Trigonal Mn3AsO7 from first principles

The starting structure is that of Fe3PO7 (R3m), with Fe replaced by Mn, and P replaced by As.

VASP relaxed the atoms and the lattice in PBE+U, with PBE PAW potentials (O, Mn_pv, As), a 520 eV cutoff, Gaussian smearing of 0.05 eV, U = 3.9 eV on Mn d and 5×5×5 k-points along the computed cell's own vectors. r2SCAN was run once at that geometry, with no U, from the same starting spins. The spins are collinear and spin–orbit coupling is left out, so no moment has an orbital part. An atom's moment is the part within a sphere round it, so the atoms' moments needn't add up to the cell's. In a test, such moments on V to Ni lay typically 0.2 to 0.4 μB from measured ordered moments. In a test, a search of spin orders like the one below ended with antiparallel spins for three in four known antiferromagnets, and with parallel ones for seven in eight ferromagnets.

Computing times, on virtual CPUs of a shared server
Method | k-points | Work | Runs | Total CPU time
PBE+U (VASP) | 5×5×5 | 1 cell of 11 atoms, relaxed | 7 | 1.8 h
r2SCAN (VASP) | 5×5×5 | 1 cell of 11 atoms, fixed geometry | 1 | 7.8 min
A total includes any relaxation, mostly from another method's geometry, and further runs for band edges, spin states, other properties or references, whose cells and meshes can differ.

A machine-learned potential finds that the relaxed structure, once disturbed, distorts and gains about 51 meV per atom or more. In a metal, r2SCAN tends to overstate moments. The PBE+U formation energy is against the pure elements, each relaxed by the same method but with no U on Mn. It includes the fitted corrections of Wang et al. (2021) that the Materials Project uses: −0.687 eV for each O and −1.668 eV for each Mn. In a test on known compounds, such values lay typically 0.05 eV per atom from measured enthalpies, and over 0.18 in one case of ten. It doesn't show whether the crystal is stable against other compounds.

Property | Method and value
Net spin moment of the 11-atom cell | PBE+U gives 12.00 μB, r2SCAN gives 11.99 μB
Formation energy | PBE+U gives −1.787 eV/atom
Volume | PBE+U gives 12.85 Å³ per atom

In PBE+U the state given has parallel spins, and no gap or one of under 0.1 eV. Its spins started with sizes of 5 μB on Mn. The crystal was first relaxed from a start with parallel spins, and two other patterns of signs were then tried at that geometry. The first state is the one given. The nearest other had antiparallel spins that cancel, and lay 80 meV per atom of Mn above it. An order that wasn't tried may lie lower. The relaxation kept the symmetry of the atoms and their starting spins. Any distortions of under 0.02 Å were then averaged out.

The crystal is trigonal, R3m (No. 160, hexagonal axes), with a = 8.340 Å, c = 7.040 Å. These and the sites are of the conventional cell, and the computed one has 11 atoms.

Element | Site | Position | Spin moment in PBE+U (μB) | Spin moment in r2SCAN (μB)
O | 9b | 0.1153, 0.2307, 0.0586 | −0.02 | 0.01
O | 9b | 0.0885, 0.5442, 0.1417 | −0.10 | 0.00
O | 3a | 0, 0, 0.7557 | −0.10 | −0.05
Mn | 9b | 0.2044, 0.4088, 0.2647 | 4.01 | 3.83
As | 3a | 0, 0, 0.0114 | 0.04 | 0.05